Relaxed structures: Ca4Pt2Pd

In Ca4Pt2Pd, a fraction x of the Ca atoms was replaced by Sr. Every composition used one cell of 7 atoms with 4 of these sites, and the atoms and the lattice relaxed.

Ca4Pt2Pd (R-3m), relaxed in PBEsol (our DFT code):
{"group": "R-3m", "cell": {"a": 4.87, "c": 23.717}, "sites": [["Ca", "6c", 0, 0, 0.1257], ["Ca", "6c", 0, 0, 0.3763], ["Pd", "3a", 0, 0, 0], ["Pt", "6c", 0, 0, 0.2518]]}

Ca4Pt2Pd (R-3m), relaxed in SOGGA11 (VASP):
{"group": "R-3m", "cell": {"a": 5.03, "c": 24.415}, "sites": [["Ca", "6c", 0, 0, 0.1262], ["Ca", "6c", 0, 0, 0.3771], ["Pd", "3a", 0, 0, 0], ["Pt", "6c", 0, 0, 0.2529]]}

Ca4Pt2Pd (R-3m), relaxed in r2SCAN+SOC (our DFT code):
{"group": "R-3m", "cell": {"a": 4.908, "c": 23.934}, "sites": [["Ca", "6c", 0, 0, 0.1257], ["Ca", "6c", 0, 0, 0.3762], ["Pd", "3a", 0, 0, 0], ["Pt", "6c", 0, 0, 0.2514]]}

Ca4Pt2Pd (R-3m), relaxed in HISS+SOC (our DFT code):
{"group": "R-3m", "cell": {"a": 4.962, "c": 24.131}, "sites": [["Ca", "6c", 0, 0, 0.1257], ["Ca", "6c", 0, 0, 0.3762], ["Pd", "3a", 0, 0, 0], ["Pt", "6c", 0, 0, 0.2515]]}

Ca4Pt2Pd (R-3m), relaxed in HSE06 (our DFT code):
{"group": "R-3m", "cell": {"a": 4.959, "c": 24.118}, "sites": [["Ca", "6c", 0, 0, 0.1256], ["Ca", "6c", 0, 0, 0.3761], ["Pd", "3a", 0, 0, 0], ["Pt", "6c", 0, 0, 0.2512]]}

Ca4Pt2Pd (R-3m), relaxed in vdW-DF-C09 (SIESTA):
{"group": "R-3m", "cell": {"a": 4.845, "c": 23.597}, "sites": [["Ca", "6c", 0, 0, 0.1261], ["Ca", "6c", 0, 0, 0.3767], ["Pd", "3a", 0, 0, 0], ["Pt", "6c", 0, 0, 0.252]]}

SrCa3Pt2Pd (R3m), relaxed in PBEsol (our DFT code):
{"group": "R3m", "cell": {"a": 4.901, "c": 24.441}, "sites": [["Ca", "3a", 0, 0, 0.1222], ["Ca", "3a", 0, 0, 0.3754], ["Ca", "3a", 0, 0, 0.6267], ["Pd", "3a", 0, 0, 0.002], ["Pt", "3a", 0, 0, 0.254], ["Pt", "3a", 0, 0, 0.7462], ["Sr", "3a", 0, 0, 0.8735]]}

SrCa3Pt2Pd (R3m), relaxed in SOGGA11 (VASP):
{"group": "R3m", "cell": {"a": 5.06, "c": 25.36}, "sites": [["Ca", "3a", 0, 0, 0.3734], ["Ca", "3a", 0, 0, 0.6241], ["Ca", "3a", 0, 0, 0.8787], ["Pd", "3a", 0, 0, 0.9979], ["Pt", "3a", 0, 0, 0.2549], ["Pt", "3a", 0, 0, 0.7443], ["Sr", "3a", 0, 0, 0.1267]]}

SrCa3Pt2Pd (R3m), relaxed in r2SCAN+SOC (our DFT code):
{"group": "R3m", "cell": {"a": 4.943, "c": 24.689}, "sites": [["Ca", "3a", 0, 0, 0.3731], ["Ca", "3a", 0, 0, 0.6247], ["Ca", "3a", 0, 0, 0.8779], ["Pd", "3a", 0, 0, 0.9979], ["Pt", "3a", 0, 0, 0.2535], ["Pt", "3a", 0, 0, 0.7463], ["Sr", "3a", 0, 0, 0.1265]]}

SrCa3Pt2Pd (R3m), relaxed in vdW-DF-C09 (SIESTA):
{"group": "R3m", "cell": {"a": 4.866, "c": 24.367}, "sites": [["Ca", "3a", 0, 0, 0.3736], ["Ca", "3a", 0, 0, 0.6241], ["Ca", "3a", 0, 0, 0.8771], ["Pd", "3a", 0, 0, 0.9983], ["Pt", "3a", 0, 0, 0.2542], ["Pt", "3a", 0, 0, 0.7455], ["Sr", "3a", 0, 0, 0.1271]]}

Sr2Ca2Pt2Pd (R3m), relaxed in PBEsol (our DFT code):
{"group": "R3m", "cell": {"a": 5.004, "c": 24.472}, "sites": [["Ca", "3a", 0, 0, 0.124], ["Ca", "3a", 0, 0, 0.6256], ["Pd", "3a", 0, 0, 0.9996], ["Pt", "3a", 0, 0, 0.2514], ["Pt", "3a", 0, 0, 0.749], ["Sr", "3a", 0, 0, 0.3762], ["Sr", "3a", 0, 0, 0.8742]]}

Sr2Ca2Pt2Pd (R3m), relaxed in SOGGA11 (VASP):
{"group": "R3m", "cell": {"a": 5.182, "c": 25.309}, "sites": [["Ca", "3a", 0, 0, 0.1241], ["Ca", "3a", 0, 0, 0.6253], ["Pd", "3a", 0, 0, 0.9995], ["Pt", "3a", 0, 0, 0.2525], ["Pt", "3a", 0, 0, 0.7481], ["Sr", "3a", 0, 0, 0.3769], ["Sr", "3a", 0, 0, 0.8737]]}

Sr2Ca2Pt2Pd (R3m), relaxed in r2SCAN+SOC (our DFT code):
{"group": "R3m", "cell": {"a": 5.053, "c": 24.738}, "sites": [["Ca", "3a", 0, 0, 0.3742], ["Ca", "3a", 0, 0, 0.876], ["Pd", "3a", 0, 0, 0.0004], ["Pt", "3a", 0, 0, 0.2505], ["Pt", "3a", 0, 0, 0.7492], ["Sr", "3a", 0, 0, 0.1258], ["Sr", "3a", 0, 0, 0.624]]}

Sr2Ca2Pt2Pd (R3m), relaxed in HISS+SOC (our DFT code):
{"group": "R3m", "cell": {"a": 5.102, "c": 24.899}, "sites": [["Ca", "3a", 0, 0, 0.1241], ["Ca", "3a", 0, 0, 0.6257], ["Pd", "3a", 0, 0, 0.9997], ["Pt", "3a", 0, 0, 0.2509], ["Pt", "3a", 0, 0, 0.7493], ["Sr", "3a", 0, 0, 0.3761], ["Sr", "3a", 0, 0, 0.8743]]}

Sr2Ca2Pt2Pd (R3m), relaxed in HSE06 (our DFT code):
{"group": "R3m", "cell": {"a": 5.101, "c": 24.893}, "sites": [["Ca", "3a", 0, 0, 0.3741], ["Ca", "3a", 0, 0, 0.8761], ["Pd", "3a", 0, 0, 0.0003], ["Pt", "3a", 0, 0, 0.2505], ["Pt", "3a", 0, 0, 0.7494], ["Sr", "3a", 0, 0, 0.1257], ["Sr", "3a", 0, 0, 0.624]]}

Sr2Ca2Pt2Pd (R3m), relaxed in vdW-DF-C09 (SIESTA):
{"group": "R3m", "cell": {"a": 4.975, "c": 24.319}, "sites": [["Ca", "3a", 0, 0, 0.375], ["Ca", "3a", 0, 0, 0.8753], ["Pd", "3a", 0, 0, 0.0004], ["Pt", "3a", 0, 0, 0.2516], ["Pt", "3a", 0, 0, 0.7482], ["Sr", "3a", 0, 0, 0.1263], ["Sr", "3a", 0, 0, 0.6231]]}

Sr3CaPt2Pd (R3m), relaxed in PBEsol (our DFT code):
{"group": "R3m", "cell": {"a": 5.096, "c": 24.561}, "sites": [["Ca", "3a", 0, 0, 0.124], ["Pd", "3a", 0, 0, 0.0031], ["Pt", "3a", 0, 0, 0.2478], ["Pt", "3a", 0, 0, 0.7502], ["Sr", "3a", 0, 0, 0.3771], ["Sr", "3a", 0, 0, 0.6245], ["Sr", "3a", 0, 0, 0.8733]]}

Sr3CaPt2Pd (R3m), relaxed in SOGGA11 (VASP):
{"group": "R3m", "cell": {"a": 5.296, "c": 25.366}, "sites": [["Ca", "3a", 0, 0, 0.1246], ["Pd", "3a", 0, 0, 0.004], ["Pt", "3a", 0, 0, 0.2481], ["Pt", "3a", 0, 0, 0.7492], ["Sr", "3a", 0, 0, 0.378], ["Sr", "3a", 0, 0, 0.6238], ["Sr", "3a", 0, 0, 0.8723]]}

Sr3CaPt2Pd (R3m), relaxed in r2SCAN+SOC (our DFT code):
{"group": "R3m", "cell": {"a": 5.15, "c": 24.863}, "sites": [["Ca", "3a", 0, 0, 0.124], ["Pd", "3a", 0, 0, 0.0033], ["Pt", "3a", 0, 0, 0.247], ["Pt", "3a", 0, 0, 0.7508], ["Sr", "3a", 0, 0, 0.377], ["Sr", "3a", 0, 0, 0.6246], ["Sr", "3a", 0, 0, 0.8732]]}

Sr3CaPt2Pd (R3m), relaxed in vdW-DF-C09 (SIESTA):
{"group": "R3m", "cell": {"a": 5.072, "c": 24.346}, "sites": [["Ca", "3a", 0, 0, 0.1245], ["Pd", "3a", 0, 0, 0.0027], ["Pt", "3a", 0, 0, 0.2483], ["Pt", "3a", 0, 0, 0.7499], ["Sr", "3a", 0, 0, 0.3781], ["Sr", "3a", 0, 0, 0.6236], ["Sr", "3a", 0, 0, 0.8729]]}

Sr4Pt2Pd (R-3m), relaxed in PBEsol (our DFT code):
{"group": "R-3m", "cell": {"a": 5.131, "c": 25.126}, "sites": [["Pd", "3a", 0, 0, 0], ["Pt", "6c", 0, 0, 0.2504], ["Sr", "6c", 0, 0, 0.1246], ["Sr", "6c", 0, 0, 0.3747]]}

Sr4Pt2Pd (R-3m), relaxed in SOGGA11 (VASP):
{"group": "R-3m", "cell": {"a": 5.335, "c": 26.065}, "sites": [["Pd", "3a", 0, 0, 0], ["Pt", "6c", 0, 0, 0.2512], ["Sr", "6c", 0, 0, 0.1248], ["Sr", "6c", 0, 0, 0.3751]]}

Sr4Pt2Pd (R-3m), relaxed in r2SCAN+SOC (our DFT code):
{"group": "R-3m", "cell": {"a": 5.19, "c": 25.437}, "sites": [["Pd", "3a", 0, 0, 0], ["Pt", "6c", 0, 0, 0.2498], ["Sr", "6c", 0, 0, 0.1246], ["Sr", "6c", 0, 0, 0.3746]]}

Sr4Pt2Pd (R-3m), relaxed in HISS+SOC (our DFT code):
{"group": "R-3m", "cell": {"a": 5.226, "c": 25.565}, "sites": [["Pd", "3a", 0, 0, 0], ["Pt", "6c", 0, 0, 0.25], ["Sr", "6c", 0, 0, 0.1246], ["Sr", "6c", 0, 0, 0.3746]]}

Sr4Pt2Pd (R-3m), relaxed in HSE06 (our DFT code):
{"group": "R-3m", "cell": {"a": 5.228, "c": 25.574}, "sites": [["Pd", "3a", 0, 0, 0], ["Pt", "6c", 0, 0, 0.2498], ["Sr", "6c", 0, 0, 0.1245], ["Sr", "6c", 0, 0, 0.3745]]}

Sr4Pt2Pd (R-3m), relaxed in vdW-DF-C09 (SIESTA):
{"group": "R-3m", "cell": {"a": 5.098, "c": 24.977}, "sites": [["Pd", "3a", 0, 0, 0], ["Pt", "6c", 0, 0, 0.2509], ["Sr", "6c", 0, 0, 0.1252], ["Sr", "6c", 0, 0, 0.3755]]}
